Relaxed structures: In3AlP2Sb2

One point defect at a time was put into In3AlP2Sb2: In-on-Al antisite; Sb vacancy. The perfect cell has 32 atoms. Its lattice was held, and the atoms relaxed.

In3AlP2Sb2 (Fmm2), relaxed in r2SCAN+rVV10:
{"group": "Fmm2", "cell": {"a": 8.579, "b": 8.654, "c": 12.213}, "sites": [["Al", "4a", 0, 0, 0.7667], ["In", "4a", 0, 0, 0.2581], ["In", "8b", 0.25, 0.25, 0.487], ["P", "8d", 0.2387, 0, 0.8704], ["Sb", "8c", 0, 0.2354, 0.6302]]}

A neutral In-on-Al antisite in In3AlP2Sb2 (Fmm2), 32-atom cell, relaxed in r2SCAN:
{"group": "Imm2", "cell": {"a": 8.688, "b": 17.217, "c": 12.272}, "sites": [["Al", "2a", 0, 0, 0.2654], ["Al", "4d", 0, 0.2493, 0.7661], ["In", "2a", 0, 0, 0.7599], ["In", "2b", 0, 0.5, 0.2649], ["In", "2b", 0, 0.5, 0.7577], ["In", "4d", 0, 0.2498, 0.2592], ["In", "8e", 0.248, 0.1266, 0.9902], ["In", "8e", 0.2488, 0.1263, 0.4839], ["P", "4d", 0, 0.1193, 0.3675], ["P", "4d", 0, 0.1308, 0.8715], ["P", "4d", 0, 0.3688, 0.869], ["P", "4d", 0, 0.3743, 0.3784], ["Sb", "4c", 0.2357, 0, 0.13], ["Sb", "4c", 0.2465, 0.5, 0.1229], ["Sb", "8e", 0.2368, 0.2482, 0.6316]]}

A neutral In-on-Al antisite in In3AlP2Sb2 (Fmm2), 32-atom cell, relaxed in PBEsol:
{"group": "Imm2", "cell": {"a": 8.641, "b": 17.149, "c": 12.208}, "sites": [["Al", "2b", 0, 0.5, 0.734], ["Al", "4d", 0, 0.2507, 0.2333], ["In", "2a", 0, 0, 0.2424], ["In", "2a", 0, 0, 0.7348], ["In", "2b", 0, 0.5, 0.2399], ["In", "4d", 0, 0.25, 0.7408], ["In", "8e", 0.2479, 0.3734, 0.01], ["In", "8e", 0.2489, 0.3738, 0.5164], ["P", "4d", 0, 0.1257, 0.6216], ["P", "4d", 0, 0.1307, 0.131], ["P", "4d", 0, 0.3697, 0.1283], ["P", "4d", 0, 0.3801, 0.6324], ["Sb", "4c", 0.2356, 0.5, 0.8701], ["Sb", "4c", 0.2465, 0, 0.8771], ["Sb", "8e", 0.2367, 0.2518, 0.3685]]}

A neutral In-on-Al antisite in In3AlP2Sb2 (Fmm2), 32-atom cell, relaxed in r2SCAN+rVV10:
{"group": "Imm2", "cell": {"a": 8.654, "b": 17.158, "c": 12.213}, "sites": [["Al", "2a", 0, 0, 0.2655], ["Al", "4d", 0, 0.2493, 0.7662], ["In", "2a", 0, 0, 0.7601], ["In", "2b", 0, 0.5, 0.2651], ["In", "2b", 0, 0.5, 0.7578], ["In", "4d", 0, 0.2499, 0.2592], ["In", "8e", 0.2479, 0.1266, 0.9902], ["In", "8e", 0.2488, 0.1263, 0.4837], ["P", "4d", 0, 0.1194, 0.3675], ["P", "4d", 0, 0.1307, 0.8715], ["P", "4d", 0, 0.3689, 0.869], ["P", "4d", 0, 0.3743, 0.3785], ["Sb", "4c", 0.2357, 0, 0.13], ["Sb", "4c", 0.2465, 0.5, 0.1229], ["Sb", "8e", 0.2367, 0.2482, 0.6316]]}

A neutral Sb vacancy in In3AlP2Sb2 (Fmm2), 32-atom cell, spin-polarized, relaxed in r2SCAN:
31
Lattice="0 8.6876 0 8.6086 4.3438 6.1359 8.6086 4.3438 -6.1359" pbc="T T T"
Sb 8.267 6.642 -4.608
Sb 8.596 10.732 -4.524
In 8.634 4.372 -2.992
In 4.304 8.546 -3.024
In 12.913 8.641 -3.013
Al 8.622 8.658 -2.872
Al 12.913 13.13 -2.905
Al 4.304 4.036 -2.572
P 6.581 8.687 -1.6
P 10.699 8.707 -1.609
P 10.89 13.078 -1.6
P 14.935 13.078 -1.6
P 2.21 4.366 -1.541
P 6.398 4.366 -1.541
In 10.749 6.559 -0.184
In 11.378 10.879 -0.164
In 14.448 10.879 -0.164
In 15.077 15.246 -0.184
In 1.981 2.148 -0.125
In 2.155 6.561 -0.118
In 6.454 6.561 -0.118
In 6.628 10.836 -0.125
Sb 4.304 10.752 1.477
Sb 8.951 10.986 1.528
Sb 8.621 6.388 1.612
Sb 4.304 6.664 1.635
Sb 12.913 6.66 1.592
In 8.583 8.716 3.144
Al 8.596 13.002 3.263
P 6.518 4.363 4.527
P 10.636 13.031 4.536

A neutral Sb vacancy in In3AlP2Sb2 (Fmm2), 32-atom cell, spin-polarized, relaxed in PBEsol:
31
Lattice="0 8.6413 0 8.5743 4.3207 6.1041 8.5743 4.3207 -6.1041" pbc="T T T"
Sb 8.258 6.611 -4.597
Sb 8.564 10.674 -4.494
In 8.605 4.355 -2.976
In 12.861 8.598 -2.985
Al 12.861 13.062 -2.877
Al 8.603 8.608 -2.843
Al 4.287 4.077 -2.601
P 6.534 8.617 -1.617
P 10.673 8.677 -1.571
P 10.84 13.014 -1.579
P 14.883 13.014 -1.579
P 2.191 4.344 -1.542
P 6.383 4.344 -1.542
In 1.992 2.128 -0.158
In 10.711 6.528 -0.172
In 6.582 10.769 -0.158
In 15.011 15.17 -0.172
In 2.145 6.519 -0.118
In 6.429 6.519 -0.118
In 11.33 10.846 -0.126
In 14.392 10.846 -0.126
Sb 4.287 10.697 1.467
Sb 8.89 10.932 1.507
Sb 8.585 6.353 1.61
Sb 4.287 6.628 1.631
Sb 12.861 6.595 1.597
In 12.861 12.745 3.039
In 8.543 8.676 3.129
Al 8.546 12.929 3.261
P 6.475 4.357 4.533
P 10.614 12.938 4.487

A neutral Sb vacancy in In3AlP2Sb2 (Fmm2), 32-atom cell, spin-polarized, relaxed in r2SCAN+rVV10:
31
Lattice="0 8.654 0 8.5792 4.327 6.1066 8.5792 4.327 -6.1066" pbc="T T T"
Sb 8.244 6.614 -4.589
Sb 8.568 10.691 -4.502
In 8.612 4.354 -2.974
In 4.29 8.487 -3.029
In 12.869 8.607 -2.996
Al 8.597 8.624 -2.857
Al 12.869 13.078 -2.887
Al 4.29 4.043 -2.578
P 6.553 8.653 -1.602
P 10.665 8.679 -1.594
P 10.854 13.021 -1.583
P 14.884 13.021 -1.583
P 2.201 4.358 -1.541
P 6.378 4.358 -1.541
In 10.713 6.533 -0.182
In 15.024 15.187 -0.182
In 1.977 2.143 -0.135
In 2.148 6.54 -0.119
In 6.431 6.54 -0.119
In 6.602 10.797 -0.135
In 11.343 10.835 -0.14
In 14.394 10.835 -0.14
Sb 4.29 10.711 1.467
Sb 8.914 10.941 1.518
Sb 8.59 6.364 1.605
Sb 4.29 6.638 1.628
Sb 12.869 6.624 1.587
In 8.546 8.681 3.133
Al 8.561 12.951 3.249
P 6.493 4.352 4.513
P 10.606 12.98 4.505
